Crystal record: Nb3Ru3SnGeSi2 (Pm)

This crystal was built from Mo3Co3Ge2Si2 (Pm; itself made from Co3Ge2 by substitution) by replacing 50% of the Ge by Sn in an ordered pattern, then replacing Mo by Nb, then replacing Co by Ru.

How was it computed?
The geometry is from r2SCAN (our DFT code, 500 eV cutoff) under symmetry constraints. Values from the machine-learned potential PET-OMat-S follow a separate relaxation.

Computing times, on virtual CPUs of a shared Intel Xeon (Granite Rapids) server
Method | k-points | One run
r2SCAN (our DFT code) | 5×8×4 | 2.3 min on 2 CPUs
r2SCAN (VASP) | 5×8×4 | not given
r2SCAN (our DFT code, second run) | 5×8×4 | 2.2 min on 2 CPUs
PET-OMat-S | n/a | under 1 s on 1 CPU
One run is the wall time to compute the 10-atom cell from scratch, at fixed geometry with those k-points, plus any analysis of its bands, orbitals and charges, which differs between methods.

A machine-learned potential finds that this structure, once disturbed, distorts and gains at least 7 meV per atom. The density of states is a broadened average over interpolated bands, and can be 20% or more from the value at the Fermi level itself.

Where are the atoms?
The crystal is monoclinic (Pm). Its primitive cell in JSON:
{"lattice_angstrom": [[6.1003, 0.0, 0.24], [0.0, -3.7462, 0.0], [-0.1187, 0.0, -7.4933]], "species": ["Si", "Si", "Ru", "Ru", "Ru", "Sn", "Ge", "Nb", "Nb", "Nb"], "fractional": [[0.5038, 0.5, 0.2104], [0.4742, 0.0, 0.6915], [0.7612, 0.0, 0.2806], [0.4501, 0.0, 0.0033], [0.621, 0.5, 0.546], [0.0316, 0.0, 0.0155], [0.9828, 0.5, 0.4166], [0.2979, 0.0, 0.3783], [0.1797, 0.5, 0.7414], [0.6977, 0.5, 0.8831]]}

What does the calculation predict?
Property | r2SCAN | PET-OMat-S
Formation energy (eV/atom) | −0.296 | −0.258
Volume per atom (Å³) | 17.11 | 17.39
Bulk modulus (GPa) | n/a | 157
Density of states at E_F (states/eV per atom) | 0.49 | n/a

It has no band gap in r2SCAN, and the states at the Fermi level are mainly Nb d and Ru d.

What is known of its stability?
At 0 K, PET-OMat-S finds it unstable, with imaginary vibration in a supercell of 40 atoms (down to 46i cm⁻¹).